Relaxed structures: InAlS3

A uniaxial stress strained InAlS3 along [0001]. Positive strain is tensile. Indices refer to the conventional cell of the ordered crystal (R3c). The atoms and the rest of the lattice relaxed, so that the only stress is the imposed one.

InAlS3 (R3c), relaxed in r2SCAN:
{"group": "R3c", "cell": {"a": 6.324, "c": 16.915}, "sites": [["Al", "6a", 0, 0, 0.3488], ["In", "6a", 0, 0, 0.1412], ["S", "18b", 0.0483, 0.3494, 0.92]]}

InAlS3 (R3c), -1.5% uniaxial strain along [0001], relaxed in r2SCAN:
{"group": "R3c", "cell": {"a": 6.345, "c": 16.662}, "sites": [["Al", "6a", 0, 0, 0.3491], ["In", "6a", 0, 0, 0.1402], ["S", "18b", 0.0486, 0.3495, 0.9202]]}

InAlS3 (R3c), -1.5% uniaxial strain along [0001], relaxed in PBEsol:
{"group": "R3c", "cell": {"a": 6.32, "c": 16.561}, "sites": [["Al", "6a", 0, 0, 0.349], ["In", "6a", 0, 0, 0.1395], ["S", "18b", 0.0503, 0.3505, 0.9205]]}

InAlS3 (R3c), -3% uniaxial strain along [0001], relaxed in r2SCAN:
{"group": "R3c", "cell": {"a": 6.368, "c": 16.409}, "sites": [["Al", "6a", 0, 0, 0.1505], ["In", "6a", 0, 0, 0.361], ["S", "18b", 0.0162, 0.3822, 0.4128]]}

InAlS3 (R3c), -3% uniaxial strain along [0001], relaxed in PBEsol:
{"group": "R3c", "cell": {"a": 6.343, "c": 16.308}, "sites": [["Al", "6a", 0, 0, 0.1505], ["In", "6a", 0, 0, 0.3617], ["S", "18b", 0.0173, 0.3838, 0.4126]]}

InAlS3 (R3c), -4.5% uniaxial strain along [0001], relaxed in r2SCAN:
{"group": "R3c", "cell": {"a": 6.391, "c": 16.155}, "sites": [["Al", "6a", 0, 0, 0.35], ["In", "6a", 0, 0, 0.1378], ["S", "18b", 0.049, 0.3495, 0.9207]]}

InAlS3 (R3c), -4.5% uniaxial strain along [0001], relaxed in PBEsol:
{"group": "R3c", "cell": {"a": 6.368, "c": 16.056}, "sites": [["Al", "6a", 0, 0, 0.35], ["In", "6a", 0, 0, 0.1371], ["S", "18b", 0.0505, 0.3506, 0.921]]}

InAlS3 (R3c), -4.5% uniaxial strain along [0001], other dimensions held, relaxed in r2SCAN:
{"group": "R3c", "cell": {"a": 6.324, "c": 16.155}, "sites": [["Al", "6a", 0, 0, 0.3495], ["In", "6a", 0, 0, 0.1378], ["S", "18b", 0.0494, 0.3488, 0.9209]]}

InAlS3 (R3c), -4.5% uniaxial strain along [0001], other dimensions held, relaxed in PBEsol:
{"group": "R3c", "cell": {"a": 6.298, "c": 16.056}, "sites": [["Al", "6a", 0, 0, 0.3496], ["In", "6a", 0, 0, 0.1369], ["S", "18b", 0.0511, 0.3498, 0.9212]]}
